Relaxed structures: Ba2BiVO6

In Ba2BiVO6, every V atom was replaced by Nb, Sb or Ta. Each began in the structure of Ba2BiVO6, and the atoms and the lattice relaxed within its symmetry.

Ba2BiVO6 (P4/mmm), spin-polarized, unstable to distortion according to a learned potential, relaxed in PBEsol (VASP):
{"group": "P4/mmm", "cell": {"a": 4.208, "c": 8.242}, "sites": [["Ba", "2h", 0.5, 0.5, 0.2732], ["Bi", "1a", 0, 0, 0], ["O", "2e", 0, 0.5, 0.5], ["O", "2f", 0, 0.5, 0], ["O", "2g", 0, 0, 0.2822], ["V", "1b", 0, 0, 0.5]]}

Ba2BiNbO6 (P4/mmm), unstable to distortion according to a learned potential, relaxed in PBEsol (VASP):
{"group": "P4/mmm", "cell": {"a": 4.27, "c": 8.524}, "sites": [["Ba", "2h", 0.5, 0.5, 0.2537], ["Bi", "1a", 0, 0, 0], ["Nb", "1b", 0, 0, 0.5], ["O", "2e", 0, 0.5, 0.5], ["O", "2f", 0, 0.5, 0], ["O", "2g", 0, 0, 0.2753]]}
